MnVCo6Al4 (I4/mmm)

MnVCo6Al4 was modelled from MnCo3Al2 (P4/mmm) by replacing 50% of the Mn by V in an ordered pattern.

We optimised the atoms and lattice with plane-wave r2SCAN in our DFT code, keeping the symmetry. For comparison we relaxed it with PBEsol (our DFT code) and the machine-learned potential PET-OMat-S.

Computing times, on virtual CPUs of a shared AMD EPYC server
Method | k-points | One run
r2SCAN (our DFT code) | 8×8×8 | 4.1 min on 1 CPU
PBEsol (our DFT code) | 8×8×8 | 2.3 min on 1 CPU
TASK (VASP) | 8×8×8 | not given
r2SCAN+SOC (VASP) | 8×8×8 | not given
revTPSS (VASP) | 8×8×8 | not given
PET-OMat-S | n/a | under 1 s on 1 CPU
PBEsol+DMFT (w2dynamics) | 10×10×10 | not given
One run is the wall time to compute the 12-atom cell from scratch, at fixed geometry with those k-points, plus any analysis of its bands, orbitals and charges, which differs between methods. DMFT's k-points and times are for primitive cells, which can have fewer atoms, and one run covers its bands and all the iterations of its loop.

r2SCAN tends to overstate a metal's moments. The formation energy's elemental references include antiferromagnetic fcc Mn. Bulk MnVCo6Al4 was computed with parallel spins. At its relaxed geometry under PBEsol, the lower of two antiparallel starts ends about 20 meV per magnetic atom higher, and no other order was tried.

data_MnVCo6Al4
_symmetry_space_group_name_H-M 'I4/mmm'
_symmetry_Int_Tables_number 139
_cell_length_a 4.002
_cell_length_b 4.002
_cell_length_c 17.307
_cell_angle_alpha 90
_cell_angle_beta 90
_cell_angle_gamma 90
loop_
_atom_site_label
_atom_site_fract_x
_atom_site_fract_y
_atom_site_fract_z
Al1 0 0 0.168
Al2 0 0 0.3337
V1 0 0 0
Mn1 0 0 0.5
Co1 0 0.5 0.25
Co2 0 0.5 0.0819

Method | Formation energy (eV/atom) | Spin moment per atom (μB) | Volume per atom (Å³) | Bulk modulus (GPa)
r2SCAN | n/a | n/a | n/a | n/a
PBEsol | −0.444 | 0.52 | 11.33 | 202
PET-OMat-S | −0.450 | n/a | 11.72 | 175

The hybrid HSE06 in our DFT code has no result, as its electronic state failed the program's own checks. Dynamical mean-field theory (PBEsol+DMFT in w2dynamics; U = 7.3 eV and J = 0.88 eV on Co d; U = 6 eV and J = 0.76 eV on Mn d; U = 4.9 eV and J = 0.64 eV on V d) describes the paramagnet at 600 K. Such results depend on U and J. The paramagnet is a metal whose carriers scatter off the localised d electrons of Mn, so no mass enhancement is given. It has unscreened d moments of up to 3.3 μB.

At 0 K, r2SCAN finds no imaginary vibration at the zone centre. Its r2SCAN energy of mixing from MnCo3Al2 and VCo3Al2 in the P4/mmm structure is −24 meV/atom.